HfZr3Si2C6 (P3m1)

This crystal was modelled from HfTi3Si2C6 (P3m1; itself made from SiC by substitution) by replacing Ti by Zr.

The geometry is from r2SCAN (VASP, 520 eV cutoff) under symmetry constraints. Single-point runs followed with the hybrid HSE06 (VASP). Values from PBEsol (VASP) follow a separate relaxation.

Computing times, on virtual CPUs of a shared Intel Xeon server
Method | k-points | One run
r2SCAN (VASP) | 12×12×2 | not given
r2SCAN (GPAW) | 12×12×2 | 5.6 min on 8 CPUs
PBEsol (VASP) | 12×12×2 | not given
rMS-RPBEl (VASP) | 12×12×2 | not given
ωB97X (VASP) | 7×7×1 | not given
HSE06 (VASP) | 12×12×2 | not given
One run is the wall time to compute the 12-atom cell from scratch, at fixed geometry with those k-points, plus any analysis of its bands, orbitals and charges, which differs between methods. HSE06 (VASP) takes its exact exchange from every second k-point along each axis.

The formation energy's elemental references include diamond-cubic C.

data_HfZr3Si2C6
_symmetry_space_group_name_H-M 'P3m1'
_symmetry_Int_Tables_number 156
_cell_length_a 3.427
_cell_length_b 3.427
_cell_length_c 16.916
_cell_angle_alpha 90
_cell_angle_beta 90
_cell_angle_gamma 120
loop_
_atom_site_label
_atom_site_fract_x
_atom_site_fract_y
_atom_site_fract_z
C1 0.3333 0.6667 0.8919
C2 0.3333 0.6667 0.3583
C3 0.6667 0.3333 0.7157
C4 0 0 0.2134
C5 0 0 0.539
C6 0.6667 0.3333 0.0315
Si1 0 0 0.3254
Si2 0.3333 0.6667 0.0002
Zr1 0.6667 0.3333 0.8466
Zr2 0.6667 0.3333 0.1643
Zr3 0.3333 0.6667 0.4915
Hf1 0 0 0.6685

Band gap (eV): r2SCAN gives 0.89, HSE06 gives 1.21, PBEsol gives 0.52
Formation energy (eV/atom): r2SCAN gives −0.226, PBEsol gives −0.057
Volume per atom (Å³): r2SCAN gives 14.34, PBEsol gives 14.09
Harmonic-mean hole mass (m_e): r2SCAN gives 0.60, PBEsol gives 0.51

In r2SCAN the gap is indirect; the valence edge is mainly C p and Zr d; the conduction edge is mainly Zr d and Hf d. ωB97X typically makes a semiconductor's gap 4.2 eV too wide. The hybrid ωB97X in the program VASP disagrees on the band gap, giving 5.31 eV.

At 0 K, the machine-learned potential PET-MAD-S 1.6 finds no imaginary vibration in a supercell of 48 atoms.